Crystal record: ReCoGe (P-62m)

ReCoGe was derived from MnCoGe (P-62m) by replacing Mn by Re.

Structure relaxed by PBEsol in our DFT code. Also run on that structure: MS-PBEl (VASP). Relaxed separately: the hybrid HSE06 (our DFT code) and the machine-learned potential PET-OMat-S.

Computing times, on virtual CPUs of a shared AMD EPYC server
Method | k-points | One run
PBEsol (our DFT code) | 6×6×9 | 90 s on 1 CPU
MS-PBEl (VASP) | 6×6×9 | not given
HSE06 (our DFT code) | 6×6×9 | 70 s on 12 CPUs
PET-OMat-S | n/a | under 1 s on 1 CPU
PBEsol+DMFT (w2dynamics) | 12×10×10 | not given
One run is the wall time to compute the 9-atom cell from scratch, at fixed geometry with those k-points, plus any analysis of its bands, orbitals and charges, which differs between methods. DMFT's k-points and times are for primitive cells, which can have fewer atoms, and one run covers its bands and all the iterations of its loop.

HSE06 tends to make a metal's bands too wide and its moments too large, so a GGA is often nearer to measurement. MS-PBEl is a meta-GGA “made simple”, meant for molecules on metals. The density of states is a broadened average over interpolated bands, and can be 20% or more from the value at the Fermi level itself. Bulk ReCoGe was computed with parallel spins. At its relaxed geometry under PBEsol, one antiparallel start ends within 15 meV per magnetic atom, so the true order is left open.

The crystal is hexagonal (P-62m). Its primitive cell in POSCAR format:
ReCoGe
1.0
5.8669 0 0
-2.9334 5.0809 0
0 0 3.8416
Re Co Ge
3 3 3
Direct
0.425 0 0
0.575 0.575 0
0 0.425 0
0.7544 0 0.5
0.2456 0.2456 0.5
0 0.7544 0.5
0 0 0
0.3333 0.6667 0.5
0.6667 0.3333 0.5

Formation energy (eV/atom): PBEsol gives 0.039, PET-OMat-S gives 0.109
Spin moment per atom (μB): PBEsol gives 0.14, HSE06 gives 0.28, MS-PBEl gives 0.25
Volume per atom (Å³): PBEsol gives 12.72, PET-OMat-S gives 13.19
Bulk modulus (GPa): PBEsol gives 268, PET-OMat-S gives 230
Density of states at E_F (states/eV per atom): PBEsol gives 0.99, HSE06 gives 0.27, MS-PBEl gives 0.43
Shear modulus (GPa): PBEsol gives 116, PET-OMat-S gives 98

It has no band gap in PBEsol, and the states at the Fermi level are mainly Co d and Re d. It has none in HSE06 either. r2SCAN in our DFT code has no result, as it relaxes the crystal to another structure. The hybrid HISS in our DFT code has no result, as it relaxes the parent to another structure. Dynamical mean-field theory (PBEsol+DMFT in w2dynamics; U = 7.3 eV and J = 0.88 eV on Co d) describes the paramagnet at 600 K. Such results depend on U and J. The paramagnet is a Fermi liquid. It has a mass enhancement of 1.4 and no large unscreened d moment.

At 0 K, PBEsol finds no imaginary vibration at the zone centre. In PBEsol it is unstable against its elements.